Relaxed structures: V5B2Si

In V5B2Si, every V atom was replaced by Cr, Mn, Mo or Ta. Each began in the structure of V5B2Si, and the atoms and the lattice relaxed within its symmetry.

V5B2Si (I4/mcm), relaxed in PBEsol (Quantum ESPRESSO):
{"group": "I4/mcm", "cell": {"a": 5.724, "c": 10.653}, "sites": [["B", "8h", 0.1157, 0.3843, 0], ["Si", "4a", 0, 0, 0.25], ["V", "4c", 0, 0, 0], ["V", "16l", 0.1695, 0.3305, 0.363]]}

Cr5B2Si (I4/mcm), relaxed in r2SCAN (VASP):
{"group": "I4/mcm", "cell": {"a": 5.553, "c": 10.315}, "sites": [["B", "8h", 0.1186, 0.3814, 0], ["Cr", "4c", 0, 0, 0], ["Cr", "16l", 0.168, 0.332, 0.3635], ["Si", "4a", 0, 0, 0.25]]}

Cr5B2Si (I4/mcm), relaxed in PBEsol (Quantum ESPRESSO):
{"group": "I4/mcm", "cell": {"a": 5.541, "c": 10.24}, "sites": [["B", "8h", 0.1203, 0.3797, 0], ["Cr", "4c", 0, 0, 0], ["Cr", "16l", 0.1663, 0.3337, 0.3625], ["Si", "4a", 0, 0, 0.25]]}

Mn5B2Si (I4/mcm), spin-polarized, relaxed in r2SCAN (VASP):
{"group": "I4/mcm", "cell": {"a": 5.584, "c": 10.406}, "sites": [["B", "8h", 0.1185, 0.3815, 0], ["Mn", "4c", 0, 0, 0], ["Mn", "16l", 0.1697, 0.3303, 0.3635], ["Si", "4a", 0, 0, 0.25]]}

Mn5B2Si (I4/mcm), spin-polarized, relaxed in PBEsol (Quantum ESPRESSO):
{"group": "I4/mcm", "cell": {"a": 5.484, "c": 10.124}, "sites": [["B", "8h", 0.1234, 0.3766, 0], ["Mn", "4c", 0, 0, 0], ["Mn", "16l", 0.1641, 0.3359, 0.3622], ["Si", "4a", 0, 0, 0.25]]}

Mo5B2Si (I4/mcm), relaxed in r2SCAN (VASP):
{"group": "I4/mcm", "cell": {"a": 6.029, "c": 11.101}, "sites": [["B", "8h", 0.1203, 0.3797, 0], ["Mo", "4c", 0, 0, 0], ["Mo", "16l", 0.1645, 0.3355, 0.361], ["Si", "4a", 0, 0, 0.25]]}

Ta5B2Si (I4/mcm), held on the lattice of V5B2Si, relaxed in r2SCAN (VASP):
{"group": "I4/mcm", "cell": {"a": 5.758, "c": 10.707}, "sites": [["B", "8h", 0.1158, 0.3842, 0], ["Si", "4a", 0, 0, 0.25], ["Ta", "4c", 0, 0, 0], ["Ta", "16l", 0.1674, 0.3326, 0.3591]]}

Ta5B2Si (I4/mcm), held on the lattice of V5B2Si, relaxed in PBEsol (Quantum ESPRESSO):
{"group": "I4/mcm", "cell": {"a": 5.724, "c": 10.653}, "sites": [["B", "8h", 0.116, 0.384, 0], ["Si", "4a", 0, 0, 0.25], ["Ta", "4c", 0, 0, 0], ["Ta", "16l", 0.1672, 0.3328, 0.359]]}
